Computed properties of W4Cr (I4/m)

This crystal was built from Ta4Cr (I4/m) by replacing Ta by V, then replacing V by W.

Method
Our DFT code relaxed the cell in r2SCAN, with our DFT code's soft PAW datasets, plane waves to 500 eV, Gaussian smearing of 0.1 eV. A copy was also relaxed with the hybrid HSE06 (our DFT code), PBEsol (our DFT code) and the machine-learned potential SevenNet-l3i5.

Computing times, on virtual CPUs of a shared AMD EPYC server
Method | k-points | One run
r2SCAN (our DFT code) | 13×13×13 | 98 s on 1 CPU
PBEsol (our DFT code) | 13×13×13 | 56 s on 1 CPU
OFR2 (VASP) | 13×13×13 | not given
r2SCAN (our DFT code, second run) | 13×13×13 | 56 s on 1 CPU
HSE06 (our DFT code) | 11×11×11 | 48 s on 12 CPUs
SevenNet-l3i5 | n/a | under 1 s on 1 CPU
One run is the wall time to compute the 5-atom cell from scratch, at fixed geometry with those k-points, plus any analysis of its bands, orbitals and charges, which differs between methods.

The properties listed below are for a state with no moment on Cr. HSE06 tends to make a metal's bands too wide and its moments too large, so a GGA is often nearer to measurement. The density of states is a broadened average over interpolated bands, and can be 20% or more from the value at the Fermi level itself.

Properties
Property | r2SCAN | HSE06 | PBEsol | SevenNet-l3i5
Formation energy (eV/atom) | 0.103 | 0.247 | 0.054 | 0.024
Volume per atom (Å³) | 15.09 | 14.99 | 14.87 | 15.42
Bulk modulus (GPa) | n/a | 318 | 311 | 270
Density of states at E_F (states/eV per atom) | 0.48 | 0.35 | 0.55 | n/a
Shear modulus (GPa) | n/a | 161 | 142 | 63
Debye temperature from elasticity (K) | n/a | 409 | 385 | 261
Highest phonon at Γ (cm⁻¹) | 284 | 305 | 271 | 230

It has no band gap in r2SCAN, and the states at the Fermi level are mainly W d and Cr d. It has none in HSE06 either.

Stability
At 0 K, r2SCAN finds no imaginary vibration at the zone centre. In r2SCAN it is unstable against its elements.

Structure
data_W4Cr
_symmetry_space_group_name_H-M 'I4/m'
_symmetry_Int_Tables_number 87
_cell_length_a 6.958
_cell_length_b 6.958
_cell_length_c 3.117
_cell_angle_alpha 90
_cell_angle_beta 90
_cell_angle_gamma 90
loop_
_atom_site_label
_atom_site_fract_x
_atom_site_fract_y
_atom_site_fract_z
Cr1 0 0 0
W1 0.2045 0.4013 0